Relaxed structures: FePt4Ni3

One point defect at a time was put into FePt4Ni3: Fe vacancy; Pt-on-Fe antisite. The perfect cell has 32 atoms. Its lattice was held, and the atoms relaxed.

A neutral Fe vacancy in FePt4Ni3 (I4/mmm), 32-atom cell, spin-polarized, relaxed in r2SCAN:
{"group": "C2/m", "cell": {"a": 10.861, "b": 10.861, "c": 7.714, "beta": 110.61}, "sites": [["Fe", "2b", 0, 0.5, 0], ["Fe", "4e", 0.25, 0.25, 0], ["Ni", "4g", 0, 0.2483, 0], ["Ni", "4i", 0.1255, 0, 0.5016], ["Ni", "4i", 0.1263, 0.5, 0.5035], ["Ni", "4i", 0.2483, 0, 0.0008], ["Ni", "8j", 0.1254, 0.2491, 0.4993], ["Pt", "8j", 0.0616, 0.1237, 0.7513], ["Pt", "8j", 0.0623, 0.3749, 0.7506], ["Pt", "8j", 0.1853, 0.1235, 0.2463], ["Pt", "8j", 0.1876, 0.375, 0.2501]]}

A neutral Fe vacancy in FePt4Ni3 (I4/mmm), 32-atom cell, spin-polarized, relaxed in PBEsol:
{"group": "C2/m", "cell": {"a": 10.752, "b": 10.752, "c": 7.686, "beta": 110.47}, "sites": [["Fe", "2b", 0, 0.5, 0], ["Fe", "4e", 0.25, 0.25, 0], ["Ni", "4g", 0, 0.2508, 0], ["Ni", "4i", 0.1247, 0, 0.5016], ["Ni", "4i", 0.1269, 0.5, 0.5042], ["Ni", "4i", 0.2491, 0.5, 0.0002], ["Ni", "8j", 0.1246, 0.2492, 0.4983], ["Pt", "8j", 0.062, 0.1238, 0.7536], ["Pt", "8j", 0.0628, 0.3748, 0.7503], ["Pt", "8j", 0.185, 0.1236, 0.2455], ["Pt", "8j", 0.1875, 0.3747, 0.2502]]}

A neutral Pt-on-Fe antisite in FePt4Ni3 (I4/mmm), 32-atom cell, spin-polarized, relaxed in r2SCAN:
{"group": "C2/m", "cell": {"a": 10.861, "b": 10.861, "c": 7.714, "beta": 110.61}, "sites": [["Fe", "2b", 0, 0.5, 0], ["Fe", "4e", 0.25, 0.25, 0], ["Ni", "4g", 0, 0.2504, 0], ["Ni", "4i", 0.124, 0.5, 0.5026], ["Ni", "4i", 0.1276, 0, 0.5031], ["Ni", "4i", 0.249, 0.5, 0.9984], ["Ni", "8j", 0.1244, 0.2515, 0.4973], ["Pt", "2a", 0, 0, 0], ["Pt", "8j", 0.062, 0.3753, 0.7505], ["Pt", "8j", 0.0622, 0.1266, 0.7426], ["Pt", "8j", 0.1874, 0.3756, 0.25], ["Pt", "8j", 0.191, 0.127, 0.2566]]}

A neutral Pt-on-Fe antisite in FePt4Ni3 (I4/mmm), 32-atom cell, spin-polarized, relaxed in PBEsol:
{"group": "C2/m", "cell": {"a": 10.752, "b": 10.752, "c": 7.686, "beta": 110.47}, "sites": [["Fe", "2b", 0, 0.5, 0], ["Fe", "4e", 0.25, 0.25, 0], ["Ni", "4g", 0, 0.2517, 0], ["Ni", "4i", 0.124, 0.5, 0.5028], ["Ni", "4i", 0.1275, 0, 0.5028], ["Ni", "4i", 0.2482, 0.5, 0.9995], ["Ni", "8j", 0.1245, 0.2516, 0.4976], ["Pt", "2a", 0, 0, 0], ["Pt", "8j", 0.0624, 0.3755, 0.7514], ["Pt", "8j", 0.0624, 0.1267, 0.7432], ["Pt", "8j", 0.187, 0.3755, 0.2494], ["Pt", "8j", 0.1908, 0.1267, 0.2558]]}
